Relaxed structures: HfZr2N

Films of HfZr2N were cut with (010) or (100) faces. Each has the bulk's composition, and bare surfaces. Indices refer to the conventional cell of the ordered crystal (Immm). The in-plane lattice was held at the bulk's, and all atoms relaxed.

The (010) surface of HfZr2N (Immm), 10.9 Å film, relaxed in r2SCAN:
20
Lattice="9.8683 0 0 0 3.3506 0 0 0 21.7552" pbc="T T F"
N 0 0 6.346
Zr 1.481 1.675 6.581
Hf 4.934 1.675 6.632
Zr 8.387 1.675 6.581
Hf 0 0 8.676
Zr 3.374 0 8.66
Zr 6.494 0 8.66
N 4.934 1.675 8.713
N 0 0 10.878
Zr 1.525 1.675 10.878
Hf 4.934 1.675 10.878
Zr 8.343 1.675 10.878
N 4.934 1.675 13.042
Hf 0 0 13.08
Zr 3.374 0 13.095
Zr 6.494 0 13.095
Hf 4.934 1.675 15.123
Zr 1.481 1.675 15.174
Zr 8.387 1.675 15.174
N 0 0 15.41

The (010) surface of HfZr2N (Immm), 10.9 Å film, relaxed in PBEsol:
20
Lattice="9.7413 0 0 0 3.3041 0 0 0 21.7552" pbc="T T F"
N 0 0 6.35
Zr 1.468 1.652 6.574
Hf 4.871 1.652 6.637
Zr 8.273 1.652 6.574
Hf 0 0 8.674
Zr 3.33 0 8.671
Zr 6.411 0 8.671
N 4.871 1.652 8.721
N 0 0 10.878
Zr 1.51 1.652 10.878
Hf 4.871 1.652 10.878
Zr 8.231 1.652 10.878
N 4.871 1.652 13.034
Hf 0 0 13.081
Zr 3.33 0 13.084
Zr 6.411 0 13.084
Hf 4.871 1.652 15.118
Zr 1.468 1.652 15.181
Zr 8.273 1.652 15.181
N 0 0 15.405

The (100) surface of HfZr2N (Immm), 9.9 Å film, relaxed in r2SCAN:
24
Lattice="9.8683 0 0 0 4.3845 0 0 0 21.2603" pbc="T T F"
Hf 4.934 2.192 6.322
N 4.934 0 6.461
Zr 1.526 2.192 6.695
Zr 8.343 2.192 6.695
Zr 3.373 0 8.032
Zr 6.495 0 8.032
Hf 0 0 8.207
N 0 2.192 8.225
N 4.934 0 9.697
Hf 4.934 2.192 9.695
Zr 1.523 2.192 9.851
Zr 8.345 2.192 9.851
Zr 3.411 0 11.409
Zr 6.458 0 11.409
Hf 0 0 11.565
N 0 2.192 11.563
N 4.934 0 13.035
Hf 4.934 2.192 13.053
Zr 1.561 2.192 13.229
Zr 8.307 2.192 13.229
Zr 3.409 0 14.565
Zr 6.46 0 14.565
N 0 2.192 14.799
Hf 0 0 14.938

The (100) surface of HfZr2N (Immm), 9.9 Å film, relaxed in PBEsol:
24
Lattice="9.7413 0 0 0 4.3776 0 0 0 21.2603" pbc="T T F"
Hf 4.871 2.189 6.367
N 4.871 0 6.474
Zr 1.515 2.189 6.764
Zr 8.226 2.189 6.764
Zr 3.33 0 8.052
Zr 6.412 0 8.052
Hf 0 0 8.259
N 0 2.189 8.281
N 4.871 0 9.697
Hf 4.871 2.189 9.674
Zr 1.509 2.189 9.884
Zr 8.233 2.189 9.884
Zr 3.362 0 11.376
Zr 6.379 0 11.376
Hf 0 0 11.586
N 0 2.189 11.563
N 4.871 0 12.979
Hf 4.871 2.189 13.001
Zr 1.541 2.189 13.208
Zr 8.2 2.189 13.208
Zr 3.356 0 14.496
Zr 6.386 0 14.496
N 0 2.189 14.786
Hf 0 0 14.894
